Relaxed structures: SrY3Zn4

One point defect at a time was put into SrY3Zn4: Sr vacancy; Y vacancy (site 3 of 3); H interstitial. The perfect cell has 32 atoms. Its lattice was held, and the atoms relaxed.

SrY3Zn4 (P4/mmm), relaxed in r2SCAN:
{"group": "P4/mmm", "cell": {"a": 5.163, "c": 7.194}, "sites": [["Sr", "1a", 0, 0, 0], ["Y", "1b", 0, 0, 0.5], ["Y", "1c", 0.5, 0.5, 0], ["Y", "1d", 0.5, 0.5, 0.5], ["Zn", "4i", 0, 0.5, 0.2711]]}

SrY3Zn4 (P4/mmm), relaxed in PBEsol:
{"group": "P4/mmm", "cell": {"a": 5.088, "c": 7.127}, "sites": [["Sr", "1a", 0, 0, 0], ["Y", "1b", 0, 0, 0.5], ["Y", "1c", 0.5, 0.5, 0], ["Y", "1d", 0.5, 0.5, 0.5], ["Zn", "4i", 0, 0.5, 0.2694]]}

SrY3Zn4 (P4/mmm), relaxed in r2SCAN+rVV10:
{"group": "P4/mmm", "cell": {"a": 5.139, "c": 7.155}, "sites": [["Sr", "1a", 0, 0, 0], ["Y", "1b", 0, 0, 0.5], ["Y", "1c", 0.5, 0.5, 0], ["Y", "1d", 0.5, 0.5, 0.5], ["Zn", "4i", 0, 0.5, 0.2709]]}

A neutral Sr vacancy in SrY3Zn4 (P4/mmm), 32-atom cell, relaxed in r2SCAN (doubtful: the result may have an error that comes from the set-up or the analysis):
{"group": "I4/mmm", "cell": {"a": 10.325, "c": 14.389}, "sites": [["Sr", "2b", 0, 0, 0.5], ["Sr", "4c", 0, 0.5, 0], ["Y", "4d", 0, 0.5, 0.25], ["Y", "4e", 0, 0, 0.2355], ["Y", "8f", 0.25, 0.25, 0.25], ["Y", "8h", 0.2334, 0.2334, 0], ["Zn", "16n", 0, 0.2465, 0.3641], ["Zn", "16n", 0, 0.2499, 0.1342]]}

A neutral Sr vacancy in SrY3Zn4 (P4/mmm), 32-atom cell, relaxed in PBEsol (doubtful: the result may have an error that comes from the set-up or the analysis):
{"group": "I4/mmm", "cell": {"a": 10.175, "c": 14.253}, "sites": [["Sr", "2b", 0, 0, 0.5], ["Sr", "4c", 0, 0.5, 0], ["Y", "4d", 0, 0.5, 0.25], ["Y", "4e", 0, 0, 0.2396], ["Y", "8f", 0.25, 0.25, 0.25], ["Y", "8h", 0.2378, 0.2378, 0], ["Zn", "16n", 0, 0.2466, 0.1315], ["Zn", "16n", 0, 0.2472, 0.366]]}

A neutral Sr vacancy in SrY3Zn4 (P4/mmm), 32-atom cell, relaxed in r2SCAN+rVV10 (doubtful: the result may have an error that comes from the set-up or the analysis):
{"group": "I4/mmm", "cell": {"a": 10.278, "c": 14.31}, "sites": [["Sr", "2b", 0, 0, 0.5], ["Sr", "4c", 0, 0.5, 0], ["Y", "4d", 0, 0.5, 0.25], ["Y", "4e", 0, 0, 0.2359], ["Y", "8f", 0.25, 0.25, 0.25], ["Y", "8h", 0.2345, 0.2345, 0], ["Zn", "16n", 0, 0.2465, 0.3646], ["Zn", "16n", 0, 0.2494, 0.1336]]}

A neutral Y vacancy (site 3 of 3) in SrY3Zn4 (P4/mmm), 32-atom cell, relaxed in r2SCAN:
{"group": "Fmm2", "cell": {"a": 14.389, "b": 14.602, "c": 14.602}, "sites": [["Sr", "8b", 0.25, 0.25, 0.0272], ["Sr", "8d", 0.2447, 0, 0.7369], ["Y", "4a", 0, 0, 0.2828], ["Y", "4a", 0, 0, 0.7562], ["Y", "4a", 0, 0, 0.9973], ["Y", "8b", 0.25, 0.25, 0.2717], ["Y", "8c", 0, 0.2446, 0.7395], ["Y", "8c", 0, 0.2479, 0.9948], ["Y", "8d", 0.2493, 0, 0.9847], ["Zn", "16e", 0.0913, 0.0915, 0.5898], ["Zn", "16e", 0.1024, 0.1117, 0.1295], ["Zn", "16e", 0.12, 0.1307, 0.8758], ["Zn", "16e", 0.1224, 0.1345, 0.3833]]}

A neutral Y vacancy (site 3 of 3) in SrY3Zn4 (P4/mmm), 32-atom cell, relaxed in PBEsol:
{"group": "Fmm2", "cell": {"a": 14.253, "b": 14.39, "c": 14.39}, "sites": [["Sr", "8b", 0.25, 0.25, 0.0263], ["Sr", "8d", 0.2445, 0, 0.7378], ["Y", "4a", 0, 0, 0.2854], ["Y", "4a", 0, 0, 0.7563], ["Y", "4a", 0, 0, 0.9952], ["Y", "8b", 0.25, 0.25, 0.2678], ["Y", "8c", 0, 0.2443, 0.7397], ["Y", "8c", 0, 0.2474, 0.9955], ["Y", "8d", 0.2488, 0, 0.9862], ["Zn", "16e", 0.0921, 0.0926, 0.5905], ["Zn", "16e", 0.1022, 0.1105, 0.1302], ["Zn", "16e", 0.1218, 0.1315, 0.8758], ["Zn", "16e", 0.1243, 0.1356, 0.3825]]}

A neutral Y vacancy (site 3 of 3) in SrY3Zn4 (P4/mmm), 32-atom cell, relaxed in r2SCAN+rVV10:
{"group": "Fmm2", "cell": {"a": 14.31, "b": 14.536, "c": 14.536}, "sites": [["Sr", "8b", 0.25, 0.25, 0.027], ["Sr", "8d", 0.2444, 0, 0.7373], ["Y", "4a", 0, 0, 0.2838], ["Y", "4a", 0, 0, 0.7563], ["Y", "4a", 0, 0, 0.9964], ["Y", "8b", 0.25, 0.25, 0.2698], ["Y", "8c", 0, 0.2445, 0.7393], ["Y", "8c", 0, 0.2478, 0.9954], ["Y", "8d", 0.2493, 0, 0.9851], ["Zn", "16e", 0.0916, 0.0919, 0.5902], ["Zn", "16e", 0.1025, 0.1109, 0.1296], ["Zn", "16e", 0.1205, 0.1314, 0.8759], ["Zn", "16e", 0.1227, 0.1352, 0.383]]}

A neutral H interstitial in SrY3Zn4 (P4/mmm), 32-atom cell, relaxed in r2SCAN:
{"group": "Imm2", "cell": {"a": 10.325, "b": 14.389, "c": 10.325}, "sites": [["H", "2a", 0, 0, 0.2504], ["Sr", "4c", 0.2446, 0, 0.7497], ["Sr", "4c", 0.2454, 0.5, 0.7498], ["Y", "2a", 0, 0, 0.0073], ["Y", "2a", 0, 0, 0.4926], ["Y", "2b", 0, 0.5, 0.0027], ["Y", "2b", 0, 0.5, 0.4973], ["Y", "4d", 0, 0.2506, 0], ["Y", "4d", 0, 0.2507, 0.5006], ["Y", "8e", 0.2468, 0.2511, 0.2498], ["Zn", "4d", 0, 0.1385, 0.2505], ["Zn", "4d", 0, 0.1392, 0.7507], ["Zn", "4d", 0, 0.3599, 0.7507], ["Zn", "4d", 0, 0.3699, 0.2505], ["Zn", "8e", 0.2488, 0.1353, 0.0007], ["Zn", "8e", 0.2489, 0.1354, 0.4984]]}

A neutral H interstitial in SrY3Zn4 (P4/mmm), 32-atom cell, relaxed in r2SCAN+rVV10:
{"group": "Imm2", "cell": {"a": 10.278, "b": 14.31, "c": 10.278}, "sites": [["H", "2a", 0, 0, 0.2501], ["Sr", "4c", 0.2449, 0, 0.7499], ["Sr", "4c", 0.2457, 0.5, 0.7499], ["Y", "2a", 0, 0, 0.0068], ["Y", "2a", 0, 0, 0.4932], ["Y", "2b", 0, 0.5, 0.0023], ["Y", "2b", 0, 0.5, 0.4977], ["Y", "4d", 0, 0.2507, 0.9999], ["Y", "4d", 0, 0.2507, 0.5003], ["Y", "8e", 0.2468, 0.2513, 0.2499], ["Zn", "4d", 0, 0.1385, 0.2502], ["Zn", "4d", 0, 0.1388, 0.7503], ["Zn", "4d", 0, 0.3602, 0.7502], ["Zn", "4d", 0, 0.3701, 0.2502], ["Zn", "8e", 0.2488, 0.1352, 0.001], ["Zn", "8e", 0.2488, 0.1352, 0.4986]]}
